Relaxed structures: FeCo4Ga3

One point defect at a time was put into FeCo4Ga3: Co vacancy (14-fold site); Ga vacancy (8-fold site); Co-on-Ga antisite (8-fold site). The perfect cell has 32 atoms. Its lattice was held, and the atoms relaxed.

FeCo4Ga3 (P4/mmm), spin-polarized, relaxed in r2SCAN+rVV10:
{"group": "P4/mmm", "cell": {"a": 2.835, "c": 11.417}, "sites": [["Co", "2h", 0.5, 0.5, 0.1201], ["Co", "2h", 0.5, 0.5, 0.3751], ["Fe", "1a", 0, 0, 0], ["Ga", "1b", 0, 0, 0.5], ["Ga", "2g", 0, 0, 0.2478]]}

A neutral Co vacancy (14-fold site) in FeCo4Ga3 (P4/mmm), 32-atom cell, spin-polarized, relaxed in r2SCAN (doubtful):
{"group": "I4mm", "cell": {"a": 5.688, "c": 22.916}, "sites": [["Co", "2a", 0, 0, 0.0632], ["Co", "2a", 0, 0, 0.1898], ["Co", "2a", 0, 0, 0.4385], ["Co", "2a", 0, 0, 0.5622], ["Co", "2a", 0, 0, 0.6925], ["Co", "2a", 0, 0, 0.8113], ["Co", "2a", 0, 0, 0.9368], ["Co", "4b", 0, 0.5, 0.0623], ["Co", "4b", 0, 0.5, 0.1906], ["Co", "4b", 0, 0.5, 0.3102], ["Co", "4b", 0, 0.5, 0.4361], ["Fe", "8c", 0.2451, 0.2451, 0.2516], ["Ga", "8c", 0.2439, 0.2439, 0.372], ["Ga", "8c", 0.2484, 0.2484, 0.6264], ["Ga", "8c", 0.2484, 0.2484, 0.9993]]}

A neutral Co vacancy (14-fold site) in FeCo4Ga3 (P4/mmm), 32-atom cell, spin-polarized, relaxed in PBEsol:
{"group": "I4mm", "cell": {"a": 5.672, "c": 22.625}, "sites": [["Co", "2a", 0, 0, 0.0631], ["Co", "2a", 0, 0, 0.1906], ["Co", "2a", 0, 0, 0.4395], ["Co", "2a", 0, 0, 0.5637], ["Co", "2a", 0, 0, 0.6939], ["Co", "2a", 0, 0, 0.811], ["Co", "2a", 0, 0, 0.9347], ["Co", "4b", 0, 0.5, 0.0628], ["Co", "4b", 0, 0.5, 0.1911], ["Co", "4b", 0, 0.5, 0.3093], ["Co", "4b", 0, 0.5, 0.4351], ["Fe", "8c", 0.2443, 0.2443, 0.2517], ["Ga", "8c", 0.2406, 0.2406, 0.3708], ["Ga", "8c", 0.2481, 0.2481, 0.9993], ["Ga", "8c", 0.2488, 0.2488, 0.6274]]}

A neutral Co vacancy (14-fold site) in FeCo4Ga3 (P4/mmm), 32-atom cell, spin-polarized, relaxed in r2SCAN+rVV10 (doubtful):
{"group": "I4mm", "cell": {"a": 5.67, "c": 22.835}, "sites": [["Co", "2a", 0, 0, 0.0632], ["Co", "2a", 0, 0, 0.1898], ["Co", "2a", 0, 0, 0.4386], ["Co", "2a", 0, 0, 0.5622], ["Co", "2a", 0, 0, 0.6925], ["Co", "2a", 0, 0, 0.8114], ["Co", "2a", 0, 0, 0.9366], ["Co", "4b", 0, 0.5, 0.0623], ["Co", "4b", 0, 0.5, 0.1905], ["Co", "4b", 0, 0.5, 0.3102], ["Co", "4b", 0, 0.5, 0.436], ["Fe", "8c", 0.245, 0.245, 0.2516], ["Ga", "8c", 0.2435, 0.2435, 0.372], ["Ga", "8c", 0.2483, 0.2483, 0.9994], ["Ga", "8c", 0.2484, 0.2484, 0.6265]]}

A neutral Ga vacancy (8-fold site) in FeCo4Ga3 (P4/mmm), 32-atom cell, spin-polarized, relaxed in r2SCAN:
{"group": "I4/mmm", "cell": {"a": 5.688, "c": 22.916}, "sites": [["Co", "16m", 0.2491, 0.2491, 0.0618], ["Co", "16m", 0.2496, 0.2496, 0.1893], ["Fe", "4d", 0, 0.5, 0.25], ["Fe", "4e", 0, 0, 0.2499], ["Ga", "2b", 0, 0, 0.5], ["Ga", "4c", 0, 0.5, 0], ["Ga", "4e", 0, 0, 0.122], ["Ga", "4e", 0, 0, 0.3761], ["Ga", "8g", 0, 0.5, 0.1247]]}

A neutral Ga vacancy (8-fold site) in FeCo4Ga3 (P4/mmm), 32-atom cell, spin-polarized, relaxed in PBEsol:
{"group": "I4/mmm", "cell": {"a": 5.672, "c": 22.625}, "sites": [["Co", "16m", 0.2485, 0.2485, 0.0622], ["Co", "16m", 0.2496, 0.2496, 0.1899], ["Fe", "4d", 0, 0.5, 0.25], ["Fe", "4e", 0, 0, 0.25], ["Ga", "2b", 0, 0, 0.5], ["Ga", "4c", 0, 0.5, 0], ["Ga", "4e", 0, 0, 0.1229], ["Ga", "4e", 0, 0, 0.3756], ["Ga", "8g", 0, 0.5, 0.1254]]}

A neutral Ga vacancy (8-fold site) in FeCo4Ga3 (P4/mmm), 32-atom cell, spin-polarized, relaxed in r2SCAN+rVV10:
{"group": "I4/mmm", "cell": {"a": 5.67, "c": 22.835}, "sites": [["Co", "16m", 0.2487, 0.2487, 0.0617], ["Co", "16m", 0.2497, 0.2497, 0.1893], ["Fe", "4d", 0, 0.5, 0.25], ["Fe", "4e", 0, 0, 0.2499], ["Ga", "2b", 0, 0, 0.5], ["Ga", "4c", 0, 0.5, 0], ["Ga", "4e", 0, 0, 0.1222], ["Ga", "4e", 0, 0, 0.3762], ["Ga", "8g", 0, 0.5, 0.1247]]}

A neutral Co-on-Ga antisite (8-fold site) in FeCo4Ga3 (P4/mmm), 32-atom cell, spin-polarized, relaxed in r2SCAN:
{"group": "I4/mmm", "cell": {"a": 5.688, "c": 22.916}, "sites": [["Co", "2a", 0, 0, 0], ["Co", "16m", 0.2486, 0.2486, 0.0621], ["Co", "16m", 0.2499, 0.2499, 0.31], ["Fe", "4d", 0, 0.5, 0.25], ["Fe", "4e", 0, 0, 0.2499], ["Ga", "2b", 0, 0, 0.5], ["Ga", "4c", 0, 0.5, 0], ["Ga", "4e", 0, 0, 0.125], ["Ga", "4e", 0, 0, 0.3745], ["Ga", "8g", 0, 0.5, 0.1259]]}

A neutral Co-on-Ga antisite (8-fold site) in FeCo4Ga3 (P4/mmm), 32-atom cell, spin-polarized, relaxed in PBEsol:
{"group": "I4/mmm", "cell": {"a": 5.672, "c": 22.625}, "sites": [["Co", "2a", 0, 0, 0], ["Co", "16m", 0.2491, 0.2491, 0.1902], ["Co", "16m", 0.2494, 0.2494, 0.0625], ["Fe", "4d", 0, 0.5, 0.25], ["Fe", "4e", 0, 0, 0.2501], ["Ga", "2b", 0, 0, 0.5], ["Ga", "4c", 0, 0.5, 0], ["Ga", "4e", 0, 0, 0.1244], ["Ga", "4e", 0, 0, 0.3734], ["Ga", "8g", 0, 0.5, 0.1265]]}

A neutral Co-on-Ga antisite (8-fold site) in FeCo4Ga3 (P4/mmm), 32-atom cell, spin-polarized, relaxed in r2SCAN+rVV10:
{"group": "I4/mmm", "cell": {"a": 5.67, "c": 22.835}, "sites": [["Co", "2a", 0, 0, 0], ["Co", "16m", 0.2485, 0.2485, 0.0621], ["Co", "16m", 0.2499, 0.2499, 0.3101], ["Fe", "4d", 0, 0.5, 0.25], ["Fe", "4e", 0, 0, 0.2499], ["Ga", "2b", 0, 0, 0.5], ["Ga", "4c", 0, 0.5, 0], ["Ga", "4e", 0, 0, 0.125], ["Ga", "4e", 0, 0, 0.3745], ["Ga", "8g", 0, 0.5, 0.126]]}
